Ti2Zr2GeSi (P4mm)

Ti2Zr2GeSi was modelled from Ti2V2GeSi (P4mm) by replacing V by Zr.

Method
The geometry is from r2SCAN (our DFT code, 500 eV cutoff) under symmetry constraints. Values from the hybrid HSE06 (our DFT code) follow a separate relaxation.

Computing times, on virtual CPUs of a shared AMD EPYC server
Method | k-points | One run
r2SCAN (our DFT code) | 10×10×5 | 46 s on 1 CPU
LAK (VASP) | 10×10×5 | not given
OFR2 (VASP) | 10×10×5 | not given
HSE06 (our DFT code) | 8×8×4 | 51 s on 4 CPUs
HISS (our DFT code) | 8×8×4 | 63 s on 4 CPUs
One run is the wall time to compute the 6-atom cell from scratch, at fixed geometry with those k-points, plus any analysis of its bands, orbitals and charges, which differs between methods.

The plasma energy is the unscreened one, from the bands' slopes on the Fermi surface, which was sampled on a fine grid of its own, and not on the k-mesh. It is not the plasmon's energy, which is shifted by transitions between bands. Among metals that have been measured, Drude fits to optical data mostly come within 10% of such values for simple and noble metals. They are up to about 40% lower for transition metals and their compounds, and lower still for strongly correlated ones. The mean over directions is a root mean square. The product ρλ of resistivity and mean free path follows from the Fermi surface alone, which was sampled on a fine grid of its own, and not on the k-mesh. It assumes one mean free path λ for all electrons, and gives neither ρ nor λ by itself. The smaller it is, the less resistivity a thin film's or wire's surfaces add. As a guide to real films it is rough: among metals that have been measured, fits to resistivity against thickness match it for some, and are larger for most, at times tenfold. The mean over directions is a harmonic one. HSE06 tends to make a metal's bands too wide and its moments too large, so a GGA is often nearer to measurement.

Structure
Tetragonal, P4mm (No. 99), with a = 3.846 Å, c = 7.375 Å
Si 1b (1/2, 1/2, 0.929)
Ti 1a (0, 0, 0.999), 1b (1/2, 1/2, 0.278)
Zr 2c (0, 1/2, 0.645)
Ge 1a (0, 0, 0.352)

Stability
At 0 K, PBEsol in our DFT code finds no imaginary vibration in a supercell of 192 atoms.

Properties
Formation energy (eV/atom): r2SCAN gives −0.476, HSE06 gives −0.462
Volume per atom (Å³): r2SCAN gives 18.18, HSE06 gives 18.02
Drude plasma energy (mean over directions), in eV: r2SCAN gives 3.58
Resistivity times mean free path, ρλ (mean over directions), in 10⁻¹⁶ Ω m²: r2SCAN gives 15.3

It has no band gap in r2SCAN, and the states at the Fermi level are mainly Ti d and Zr d. It has none in HSE06 or HISS either.